Relaxed structures: InGaAsSb

Hydrostatic pressure was applied to InGaAsSb. The atoms and the lattice relaxed at each pressure.

InGaAsSb (R3m), at 2 GPa, relaxed in PBE (VASP):
{"group": "R3m", "cell": {"a": 4.329, "c": 21.197}, "sites": [["As", "3a", 0, 0, 0.8794], ["Ga", "3a", 0, 0, 0.9956], ["In", "3a", 0, 0, 0.5043], ["Sb", "3a", 0, 0, 0.3708]]}

InGaAsSb (R3m), at 4 GPa, relaxed in PBE (VASP):
{"group": "R3m", "cell": {"a": 4.281, "c": 20.968}, "sites": [["As", "3a", 0, 0, 0.8793], ["Ga", "3a", 0, 0, 0.9956], ["In", "3a", 0, 0, 0.5042], ["Sb", "3a", 0, 0, 0.3708]]}

InGaAsSb (R3m), at 6 GPa, relaxed in PBE (VASP):
{"group": "R3m", "cell": {"a": 4.24, "c": 20.766}, "sites": [["As", "3a", 0, 0, 0.8793], ["Ga", "3a", 0, 0, 0.9957], ["In", "3a", 0, 0, 0.5041], ["Sb", "3a", 0, 0, 0.3709]]}
